Relaxed structures: Mg2AuAg

Films of Mg2AuAg with (110) faces were cut to different thicknesses. Each has the bulk's composition, and bare surfaces. The in-plane lattice was held at the bulk's, and all atoms relaxed.

The (110) surface of Mg2AuAg (Fm-3m), 4.6 Å film, relaxed in r2SCAN:
8
Lattice="6.5623 0 0 0 4.6403 0 0 0 15.3073" pbc="T T F"
Mg 1.582 0 6.397
Mg 4.98 0 6.397
Ag 3.281 2.32 6.563
Au 0 2.32 6.738
Au 3.281 0 8.569
Ag 0 0 8.744
Mg 1.699 2.32 8.911
Mg 4.863 2.32 8.911

The (110) surface of Mg2AuAg (Fm-3m), 4.6 Å film, relaxed in PBEsol:
8
Lattice="6.5316 0 0 0 4.6185 0 0 0 15.3073" pbc="T T F"
Mg 1.581 0 6.371
Mg 4.95 0 6.371
Ag 3.266 2.309 6.61
Au 0 2.309 6.75
Au 3.266 0 8.558
Ag 0 0 8.697
Mg 1.684 2.309 8.936
Mg 4.847 2.309 8.936

The (110) surface of Mg2AuAg (Fm-3m), 9.2 Å film, relaxed in r2SCAN:
16
Lattice="6.5623 0 0 0 4.6403 0 0 0 19.9218" pbc="T T F"
Mg 1.608 0 6.452
Mg 4.954 0 6.452
Ag 3.281 2.32 6.511
Au 0 2.32 6.667
Ag 0 0 8.795
Au 3.281 0 8.814
Mg 1.66 2.32 8.812
Mg 4.902 2.32 8.812
Mg 1.621 0 11.109
Mg 4.942 0 11.109
Au 0 2.32 11.108
Ag 3.281 2.32 11.127
Au 3.281 0 13.255
Ag 0 0 13.411
Mg 1.673 2.32 13.47
Mg 4.889 2.32 13.47

The (110) surface of Mg2AuAg (Fm-3m), 9.2 Å film, relaxed in PBEsol:
16
Lattice="6.5316 0 0 0 4.6185 0 0 0 19.9218" pbc="T T F"
Mg 1.603 0 6.436
Mg 4.928 0 6.436
Ag 3.266 2.309 6.561
Au 0 2.309 6.682
Ag 0 0 8.772
Au 3.266 0 8.789
Mg 1.648 2.309 8.838
Mg 4.883 2.309 8.838
Mg 1.618 0 11.084
Mg 4.914 0 11.084
Au 0 2.309 11.133
Ag 3.266 2.309 11.15
Au 3.266 0 13.24
Ag 0 0 13.361
Mg 1.662 2.309 13.485
Mg 4.869 2.309 13.485

The (110) surface of Mg2AuAg (Fm-3m), 13.8 Å film, relaxed in r2SCAN:
24
Lattice="6.5623 0 0 0 4.6403 0 0 0 24.5364" pbc="T T F"
Mg 1.602 0 6.407
Mg 4.961 0 6.407
Ag 3.281 2.32 6.533
Au 0 2.32 6.657
Au 3.281 0 8.733
Ag 0 0 8.778
Mg 1.659 2.32 8.819
Mg 4.903 2.32 8.819
Mg 1.652 0 11.093
Mg 4.91 0 11.093
Au 0 2.32 11.108
Ag 3.281 2.32 11.144
Ag 0 0 13.393
Au 3.281 0 13.429
Mg 1.629 2.32 13.443
Mg 4.934 2.32 13.443
Mg 1.622 0 15.717
Mg 4.94 0 15.717
Au 0 2.32 15.803
Ag 3.281 2.32 15.759
Au 3.281 0 17.88
Ag 0 0 18.003
Mg 1.68 2.32 18.13
Mg 4.883 2.32 18.13

The (110) surface of Mg2AuAg (Fm-3m), 13.8 Å film, relaxed in PBEsol:
24
Lattice="6.5316 0 0 0 4.6185 0 0 0 24.5364" pbc="T T F"
Mg 1.597 0 6.407
Mg 4.935 0 6.407
Ag 3.266 2.309 6.586
Au 0 2.309 6.682
Au 3.266 0 8.726
Ag 0 0 8.769
Mg 1.649 2.309 8.847
Mg 4.883 2.309 8.847
Mg 1.645 0 11.086
Mg 4.887 0 11.086
Au 0 2.309 11.127
Ag 3.266 2.309 11.164
Ag 0 0 13.372
Au 3.266 0 13.41
Mg 1.621 2.309 13.45
Mg 4.91 2.309 13.45
Mg 1.617 0 15.69
Mg 4.915 0 15.69
Au 0 2.309 15.81
Ag 3.266 2.309 15.768
Ag 0 0 17.95
Au 3.266 0 17.854
Mg 1.669 2.309 18.129
Mg 4.862 2.309 18.129

The (110) surface of Mg2AuAg (Fm-3m), 18.5 Å film, relaxed in r2SCAN:
32
Lattice="6.5623 0 0 0 4.6403 0 0 0 29.1509" pbc="T T F"
Mg 1.607 0 6.376
Mg 4.955 0 6.376
Ag 3.281 2.32 6.503
Au 0 2.32 6.63
Au 3.281 0 8.729
Ag 0 0 8.751
Mg 1.66 2.32 8.8
Mg 4.902 2.32 8.8
Mg 1.645 0 11.079
Mg 4.917 0 11.079
Au 0 2.32 11.096
Ag 3.281 2.32 11.13
Ag 0 0 13.405
Au 3.281 0 13.395
Mg 1.635 2.32 13.426
Mg 4.928 2.32 13.426
Mg 1.647 0 15.725
Mg 4.916 0 15.725
Ag 3.281 2.32 15.746
Au 0 2.32 15.756
Ag 0 0 18.021
Au 3.281 0 18.054
Mg 1.636 2.32 18.072
Mg 4.926 2.32 18.072
Mg 1.621 0 20.351
Mg 4.941 0 20.351
Au 0 2.32 20.422
Ag 3.281 2.32 20.4
Au 3.281 0 22.52
Ag 0 0 22.648
Mg 1.674 2.32 22.774
Mg 4.889 2.32 22.774

The (110) surface of Mg2AuAg (Fm-3m), 18.5 Å film, relaxed in PBEsol:
32
Lattice="6.5316 0 0 0 4.6185 0 0 0 29.1509" pbc="T T F"
Mg 1.602 0 6.386
Mg 4.93 0 6.386
Ag 3.266 2.309 6.567
Au 0 2.309 6.663
Au 3.266 0 8.731
Ag 0 0 8.753
Mg 1.649 2.309 8.836
Mg 4.883 2.309 8.836
Mg 1.638 0 11.083
Mg 4.894 0 11.083
Au 0 2.309 11.123
Ag 3.266 2.309 11.155
Ag 0 0 13.4
Au 3.266 0 13.393
Mg 1.627 2.309 13.438
Mg 4.905 2.309 13.438
Mg 1.639 0 15.713
Mg 4.893 0 15.713
Au 0 2.309 15.758
Ag 3.266 2.309 15.751
Ag 0 0 17.995
Au 3.266 0 18.028
Mg 1.628 2.309 18.068
Mg 4.904 2.309 18.068
Mg 1.617 0 20.315
Mg 4.914 0 20.315
Au 0 2.309 20.42
Ag 3.266 2.309 20.398
Au 3.266 0 22.488
Ag 0 0 22.584
Mg 1.664 2.309 22.765
Mg 4.868 2.309 22.765
